Relaxed structures: MgScTi4Ni6

A uniaxial stress strained MgScTi4Ni6 along [110]. Positive strain is tensile. Indices refer to the conventional cell of the ordered crystal (I4/mmm). On the tetragonal axes of the simpler crystal in which Mg and Sc aren't told apart, [110] is of the type <100>. The atoms and the rest of the lattice relaxed, so that the only stress is the imposed one.

MgScTi4Ni6 (I4/mmm), -0.8% uniaxial strain along [110], relaxed in r2SCAN (VASP):
{"group": "Fmmm", "cell": {"a": 5.995, "b": 6.073, "c": 18.432}, "sites": [["Mg", "4a", 0, 0, 0], ["Ni", "8f", 0.25, 0.25, 0.25], ["Ni", "16j", 0.25, 0.25, 0.0992], ["Sc", "4b", 0, 0, 0.5], ["Ti", "8i", 0, 0, 0.1658], ["Ti", "8i", 0, 0, 0.3291]]}

MgScTi4Ni6 (I4/mmm), -0.8% uniaxial strain along [110], relaxed in PBEsol (VASP):
{"group": "Fmmm", "cell": {"a": 5.96, "b": 6.036, "c": 18.281}, "sites": [["Mg", "4a", 0, 0, 0], ["Ni", "8f", 0.25, 0.25, 0.25], ["Ni", "16j", 0.25, 0.25, 0.0988], ["Sc", "4b", 0, 0, 0.5], ["Ti", "8i", 0, 0, 0.1663], ["Ti", "8i", 0, 0, 0.3294]]}

MgScTi4Ni6 (I4/mmm), -1.6% uniaxial strain along [110], relaxed in r2SCAN (VASP):
{"group": "Fmmm", "cell": {"a": 5.947, "b": 6.101, "c": 18.453}, "sites": [["Mg", "4a", 0, 0, 0], ["Ni", "8f", 0.25, 0.25, 0.25], ["Ni", "16j", 0.25, 0.25, 0.0991], ["Sc", "4b", 0, 0, 0.5], ["Ti", "8i", 0, 0, 0.1658], ["Ti", "8i", 0, 0, 0.3291]]}

MgScTi4Ni6 (I4/mmm), -1.6% uniaxial strain along [110], relaxed in PBEsol (VASP):
{"group": "Fmmm", "cell": {"a": 5.912, "b": 6.061, "c": 18.313}, "sites": [["Mg", "4a", 0, 0, 0], ["Ni", "8f", 0.25, 0.25, 0.25], ["Ni", "16j", 0.25, 0.25, 0.0985], ["Sc", "4b", 0, 0, 0.5], ["Ti", "8i", 0, 0, 0.1662], ["Ti", "8i", 0, 0, 0.3294]]}

MgScTi4Ni6 (I4/mmm), -2.4% uniaxial strain along [110], relaxed in r2SCAN (VASP):
{"group": "Fmmm", "cell": {"a": 5.899, "b": 6.128, "c": 18.477}, "sites": [["Mg", "4a", 0, 0, 0], ["Ni", "8f", 0.25, 0.25, 0.25], ["Ni", "16j", 0.25, 0.25, 0.0989], ["Sc", "4b", 0, 0, 0.5], ["Ti", "8i", 0, 0, 0.1657], ["Ti", "8i", 0, 0, 0.3291]]}

MgScTi4Ni6 (I4/mmm), -2.4% uniaxial strain along [110], relaxed in PBEsol (VASP):
{"group": "Fmmm", "cell": {"a": 5.864, "b": 6.085, "c": 18.349}, "sites": [["Mg", "4a", 0, 0, 0], ["Ni", "8f", 0.25, 0.25, 0.25], ["Ni", "16j", 0.25, 0.25, 0.0982], ["Sc", "4b", 0, 0, 0.5], ["Ti", "8i", 0, 0, 0.1662], ["Ti", "8i", 0, 0, 0.3294]]}

MgScTi4Ni6 (I4/mmm), -2.4% uniaxial strain along [110], other dimensions held, relaxed in r2SCAN (VASP):
{"group": "Fmmm", "cell": {"a": 5.899, "b": 6.044, "c": 18.408}, "sites": [["Mg", "4a", 0, 0, 0], ["Ni", "8f", 0.25, 0.25, 0.25], ["Ni", "16j", 0.25, 0.25, 0.098], ["Sc", "4b", 0, 0, 0.5], ["Ti", "8i", 0, 0, 0.1656], ["Ti", "8i", 0, 0, 0.3292]]}

MgScTi4Ni6 (I4/mmm), -2.4% uniaxial strain along [110], other dimensions held, relaxed in PBEsol (VASP):
{"group": "Fmmm", "cell": {"a": 5.864, "b": 6.008, "c": 18.251}, "sites": [["Mg", "4a", 0, 0, 0], ["Ni", "8f", 0.25, 0.25, 0.25], ["Ni", "16j", 0.25, 0.25, 0.0972], ["Sc", "4b", 0, 0, 0.5], ["Ti", "8i", 0, 0, 0.1662], ["Ti", "8i", 0, 0, 0.3297]]}
